Relaxed structures: CdZn3SO3

Biaxial strain was applied to CdZn3SO3 in the (001) plane. Positive strain is tensile. Indices refer to the conventional cell of the ordered crystal (Pm). The atoms and the rest of the lattice relaxed, so that the only stress is the imposed one.

CdZn3SO3 (Pm), -0.75% biaxial strain in the (001) plane, relaxed in PBEsol:
{"group": "Pm", "cell": {"a": 5.432, "b": 3.438, "c": 6.27, "beta": 91.55}, "sites": [["Cd", "1b", 0.2217, 0.5, 0.1709], ["O", "1a", 0.3005, 0, 0.3746], ["O", "1a", 0.7045, 0, 0.6718], ["O", "1b", 0.2019, 0.5, 0.8071], ["S", "1b", 0.7501, 0.5, 0.1453], ["Zn", "1a", 0.3177, 0, 0.6877], ["Zn", "1a", 0.6684, 0, 0.3629], ["Zn", "1b", 0.8353, 0.5, 0.7798]]}

CdZn3SO3 (Pm), +0.75% biaxial strain in the (001) plane, relaxed in PBEsol:
{"group": "Pm", "cell": {"a": 5.514, "b": 3.49, "c": 6.175, "beta": 91.83}, "sites": [["Cd", "1b", 0.2193, 0.5, 0.1727], ["O", "1a", 0.3044, 0, 0.3706], ["O", "1a", 0.7022, 0, 0.6758], ["O", "1b", 0.1994, 0.5, 0.8029], ["S", "1b", 0.7544, 0.5, 0.1494], ["Zn", "1a", 0.3189, 0, 0.6894], ["Zn", "1a", 0.6661, 0, 0.3612], ["Zn", "1b", 0.8354, 0.5, 0.778]]}

CdZn3SO3 (Pm), +1.5% biaxial strain in the (001) plane, relaxed in PBEsol:
{"group": "Pm", "cell": {"a": 5.555, "b": 3.516, "c": 6.127, "beta": 91.96}, "sites": [["Cd", "1b", 0.2185, 0.5, 0.1735], ["O", "1a", 0.3064, 0, 0.3683], ["O", "1a", 0.7009, 0, 0.6781], ["O", "1b", 0.1979, 0.5, 0.8005], ["S", "1b", 0.7571, 0.5, 0.152], ["Zn", "1a", 0.319, 0, 0.6899], ["Zn", "1a", 0.6651, 0, 0.3605], ["Zn", "1b", 0.8351, 0.5, 0.7772]]}

CdZn3SO3 (Pm), +1.5% biaxial strain in the (001) plane, other dimensions held, relaxed in PBEsol:
{"group": "Pm", "cell": {"a": 5.555, "b": 3.516, "c": 6.222, "beta": 91.72}, "sites": [["Cd", "1b", 0.222, 0.5, 0.1716], ["O", "1a", 0.3074, 0, 0.3682], ["O", "1a", 0.6998, 0, 0.6769], ["O", "1b", 0.1965, 0.5, 0.8011], ["S", "1b", 0.7588, 0.5, 0.1531], ["Zn", "1a", 0.3159, 0, 0.6862], ["Zn", "1a", 0.6668, 0, 0.3628], ["Zn", "1b", 0.8328, 0.5, 0.7801]]}
